Computed properties of BaCa3Se4 (Cmmm)

BaCa3Se4 was built from SrCa3S4 (Cmmm) by replacing Sr by Ba, then replacing S by Se.

HSE06: hybrid DFT (VASP), gave the structure
r2SCAN: meta-GGA DFT (VASP), relaxed for itself
MACE-MPA-0: machine-learned potential, relaxed for itself
mBJ: DFT with a model potential (VASP), at the HSE06 geometry

Computing times, on virtual CPUs of a shared Intel Xeon server
Method | k-points | One run
HSE06 (VASP) | 2×2×3 | 6.9 min on 2 CPUs
r2SCAN (VASP) | 4×4×6 | 3.3 min on 2 CPUs
mBJ (VASP) | 4×4×6 | 8.4 min on 1 CPU
MS-PBEl (VASP) | 4×4×6 | 3.4 min on 2 CPUs
DD-RSH-CAM (VASP) | 2×2×3 | 3 min on 4 CPUs
MACE-MPA-0 | n/a | under 1 s on 1 CPU
One run is the wall time to compute the 8-atom cell from scratch, at fixed geometry with those k-points, plus any analysis of its bands, orbitals and charges, which differs between methods. One run of DD-RSH-CAM (VASP) leaves out the run for its permittivity. Semilocal runs correct the energies, forces and stresses of HSE06 (VASP) for a coarse k-mesh, and a single run's time leaves them out.

The HSE06 k-mesh is coarse, which can put its gap about 0.1 eV off.

Band gap (eV): HSE06 gives 2.87, r2SCAN gives 2.37, mBJ gives 2.79
Formation energy (eV/atom): HSE06 gives −2.189, r2SCAN gives −2.287, MACE-MPA-0 gives −1.993
Volume per atom (Å³): HSE06 gives 28.81, r2SCAN gives 28.88, MACE-MPA-0 gives 29.42
Bulk modulus (GPa): HSE06 gives 47, r2SCAN gives 48, MACE-MPA-0 gives 44
Harmonic-mean hole mass (m_e): r2SCAN gives 0.49, mBJ gives 0.59
Shear modulus (GPa): HSE06 gives 30, r2SCAN gives 31, MACE-MPA-0 gives 28

In HSE06 the gap is nearly direct; the valence edge is mainly Se p.

At 0 K, PBEsol in the program VASP finds no imaginary vibration at the zone centre.

{"space_group": "Cmmm (No. 65)", "abc_angstrom": [8.682, 12.261, 4.33], "angles": [90, 90, 90], "sites": [["Se", "4h", 0.2677, 0, 0.5], ["Se", "4i", 0, 0.2586, 0], ["Ca", "2b", 0, 0.5, 0], ["Ca", "4f", 0.25, 0.25, 0.5], ["Ba", "2a", 0, 0, 0]]}

Ba has 6 Se at 3.17 to 3.18 Å; Ca has 6 Se at 2.96 to 3.07 Å.